Computed properties of FeRh2Pt (I-4m2)

The starting structure is a calculated one from the Alexandria database (agm004249867).

VASP relaxed the cell in r2SCAN, with PBE PAW potentials (Fe, Rh_pv, Pt), a 450 eV cutoff, Gaussian smearing of 0.1 eV. That geometry also served for PBEsol+SOC (VASP). A copy was also relaxed with PBEsol (GPAW).

Computing times, on virtual CPUs of a shared Intel Xeon server
Method | k-points | One run
r2SCAN (VASP) | 13×13×13 | not given
r2SCAN (GPAW) | 13×13×13 | 13 min on 8 CPUs
PBEsol (GPAW) | 13×13×13 | 3.8 min on 8 CPUs
PBEsol+SOC (VASP) | 13×13×13 | not given
PBEsol+DMFT (w2dynamics) | 10×10×10 | not given
One run is the wall time to compute the 4-atom cell from scratch, at fixed geometry with those k-points, plus any analysis of its bands, orbitals and charges, which differs between methods. DMFT's k-points and times are for primitive cells, which can have fewer atoms, and one run covers its bands and all the iterations of its loop.

r2SCAN tends to overstate a metal's moments. The Fermi velocity is from interpolated bands, which at times puts it 10 to 20% too low. The density of states is a broadened average over interpolated bands, and can be 20% or more from the value at the Fermi level itself. Bulk FeRh2Pt was computed with parallel spins. At its relaxed geometry under PBEsol, the lower of two antiparallel starts ends within 15 meV per magnetic atom, so the true order is left open. That test may not hold for r2SCAN, which finds much larger moments.

data_FeRh2Pt
_symmetry_space_group_name_H-M 'I-4m2'
_symmetry_Int_Tables_number 119
_cell_length_a 3.819
_cell_length_b 3.819
_cell_length_c 7.629
_cell_angle_alpha 90
_cell_angle_beta 90
_cell_angle_gamma 90
loop_
_atom_site_label
_atom_site_fract_x
_atom_site_fract_y
_atom_site_fract_z
Fe1 0 0 0
Rh1 0 0 0.5
Rh2 0.5 0 0.25
Pt1 0 0.5 0.25

Property | Method and value
Formation energy (eV/atom) | r2SCAN gives −0.168, PBEsol gives −0.082
Spin moment per atom (μB) | r2SCAN gives 1.07, PBEsol gives 0.85, PBEsol+SOC gives 0.87
Volume per atom (Å³) | r2SCAN gives 13.91, PBEsol gives 13.60
Density of states at E_F (states/eV per atom) | r2SCAN gives 0.96, PBEsol gives 1.17, PBEsol+SOC gives 1.19
Mean Fermi velocity (10⁵ m/s) | r2SCAN gives 2.9, PBEsol gives 2.8

It has no band gap in r2SCAN. Dynamical mean-field theory (PBEsol+DMFT in w2dynamics; U = 6.6 eV and J = 0.82 eV on Fe d; U = 4.5 eV and J = 0.67 eV on Rh d) describes the paramagnet at 600 K. Such results depend on U and J. The paramagnet is a bad metal, in which d electrons of Fe scatter too strongly to form quasiparticles, so it has no mass enhancement. It has unscreened d moments of up to 2.7 μB.

At 0 K, the machine-learned potential SevenNet-0 finds no imaginary vibration in a supercell of 32 atoms.